Relaxed structures: Pd8As2P

Films of Pd8As2P with (100) faces were cut to different thicknesses. Each has the bulk's composition, and bare surfaces. Indices refer to the conventional cell of the ordered crystal (C2/m). The in-plane lattice was held at the bulk's, and all atoms relaxed.

Pd8As2P (C2/m), relaxed in PBEsol:
{"group": "C2/m", "cell": {"a": 14.381, "b": 4.1, "c": 5.856, "beta": 110.6}, "sites": [["As", "4i", 0.176, 0.5, 0.6863], ["P", "2a", 0, 0, 0], ["Pd", "4i", 0.03, 0.5, 0.8058], ["Pd", "4i", 0.0884, 0, 0.4313], ["Pd", "4i", 0.1652, 0, 0.9612], ["Pd", "4i", 0.1998, 0.5, 0.3019]]}

The (100) surface of Pd8As2P (C2/m), 6.7 Å film, relaxed in r2SCAN:
11
Lattice="4.0935 0 0 0 5.8987 0 0 0 18.3745" pbc="T T F"
As 0 5.796 6.709
Pd 0 3.337 6.802
Pd 2.047 1.527 7.028
Pd 2.047 4.781 7.959
Pd 0 1.167 8.836
P 2.047 2.548 9.187
Pd 0 3.929 9.539
Pd 2.047 0.315 10.416
Pd 2.047 3.57 11.346
Pd 0 1.76 11.573
As 0 5.2 11.665

The (100) surface of Pd8As2P (C2/m), 6.7 Å film, relaxed in PBEsol:
11
Lattice="4.1004 0 0 0 5.8556 0 0 0 18.3745" pbc="T T F"
As 0 5.721 6.733
Pd 0 3.271 6.864
Pd 2.05 1.486 7.05
Pd 2.05 4.723 7.976
Pd 0 1.146 8.831
P 2.05 2.53 9.187
Pd 0 3.914 9.544
Pd 2.05 0.336 10.398
Pd 2.05 3.573 11.324
Pd 0 1.789 11.51
As 0 5.194 11.641

The (100) surface of Pd8As2P (C2/m), 13.5 Å film, relaxed in r2SCAN:
22
Lattice="4.0935 0 0 0 5.8987 0 0 0 25.1021" pbc="T T F"
As 0 4.734 6.436
Pd 2.047 0.436 6.522
Pd 0 2.289 7.069
Pd 2.047 4.014 7.905
P 2.047 1.812 8.316
Pd 0 5.849 8.681
Pd 0 3.131 9.703
Pd 2.047 0.921 10.352
As 0 5.178 11.211
Pd 2.047 3.65 11.575
Pd 0 1.64 12.055
Pd 2.047 0.107 13.047
Pd 0 3.995 13.527
As 2.047 2.467 13.891
Pd 0 0.826 14.75
Pd 2.047 4.514 15.4
Pd 2.047 1.796 16.421
P 0 5.833 16.786
Pd 0 3.631 17.197
Pd 2.047 5.357 18.033
Pd 0 1.31 18.58
As 2.047 2.911 18.666

The (100) surface of Pd8As2P (C2/m), 13.5 Å film, relaxed in PBEsol:
22
Lattice="4.1004 0 0 0 5.8556 0 0 0 25.1021" pbc="T T F"
As 0 4.812 6.529
Pd 2.05 0.538 6.624
Pd 0 2.378 7.122
Pd 2.05 4.101 8.012
P 2.05 1.91 8.413
Pd 0 0.054 8.749
Pd 0 3.112 9.732
Pd 2.05 0.921 10.4
As 0 5.152 11.238
Pd 2.05 3.609 11.577
Pd 0 1.643 12.066
Pd 2.05 0.091 13.036
Pd 0 3.981 13.525
As 2.05 2.437 13.864
Pd 0 0.813 14.702
Pd 2.05 4.478 15.37
Pd 2.05 1.68 16.353
P 0 5.679 16.689
Pd 0 3.488 17.09
Pd 2.05 5.211 17.98
Pd 0 1.196 18.478
As 2.05 2.778 18.573

The (100) surface of Pd8As2P (C2/m), 20.2 Å film, relaxed in r2SCAN:
33
Lattice="4.0935 0 0 0 5.8987 0 0 0 31.8296" pbc="T T F"
As 0 4.693 6.347
Pd 2.047 0.417 6.505
Pd 0 2.248 6.945
Pd 2.047 3.958 7.817
P 2.047 1.775 8.334
Pd 0 5.788 8.594
Pd 0 2.961 9.587
Pd 2.047 0.711 10.332
As 0 5.113 11.088
Pd 2.047 3.686 11.406
Pd 0 1.571 11.978
Pd 2.047 5.868 13.218
As 2.047 2.336 13.472
Pd 0 4.034 13.51
Pd 0 1.286 14.796
Pd 2.047 3.854 15.392
P 0 5.097 15.915
Pd 2.047 0.441 16.438
Pd 0 3.009 17.034
Pd 0 0.261 18.319
As 2.047 1.959 18.358
Pd 2.047 4.326 18.612
Pd 0 2.724 19.851
Pd 2.047 0.609 20.423
As 0 5.081 20.742
Pd 2.047 3.584 21.498
Pd 0 1.334 22.243
Pd 0 4.406 23.235
P 2.047 2.52 23.495
Pd 2.047 0.337 24.012
Pd 0 2.047 24.884
Pd 2.047 3.879 25.324
As 0 5.501 25.482

The (100) surface of Pd8As2P (C2/m), 20.2 Å film, relaxed in PBEsol:
33
Lattice="4.1004 0 0 0 5.8556 0 0 0 31.8296" pbc="T T F"
As 0 4.789 6.518
Pd 2.05 0.541 6.698
Pd 0 2.366 7.056
Pd 2.05 4.051 8.003
P 2.05 1.875 8.535
Pd 0 0.032 8.732
Pd 0 2.953 9.681
Pd 2.05 0.693 10.473
As 0 5.093 11.195
Pd 2.05 3.666 11.466
Pd 0 1.594 12.052
Pd 2.05 5.815 13.299
As 2.05 2.32 13.517
Pd 0 4.028 13.578
Pd 0 1.295 14.802
Pd 2.05 3.803 15.436
P 0 5.06 15.915
Pd 2.05 0.461 16.394
Pd 0 2.969 17.027
Pd 0 0.235 18.251
As 2.05 1.944 18.313
Pd 2.05 4.305 18.531
Pd 0 2.669 19.778
Pd 2.05 0.598 20.363
As 0 5.026 20.635
Pd 2.05 3.571 21.356
Pd 0 1.311 22.149
Pd 0 4.231 23.097
P 2.05 2.389 23.295
Pd 2.05 0.212 23.827
Pd 0 1.898 24.774
Pd 2.05 3.722 25.131
As 0 5.33 25.312
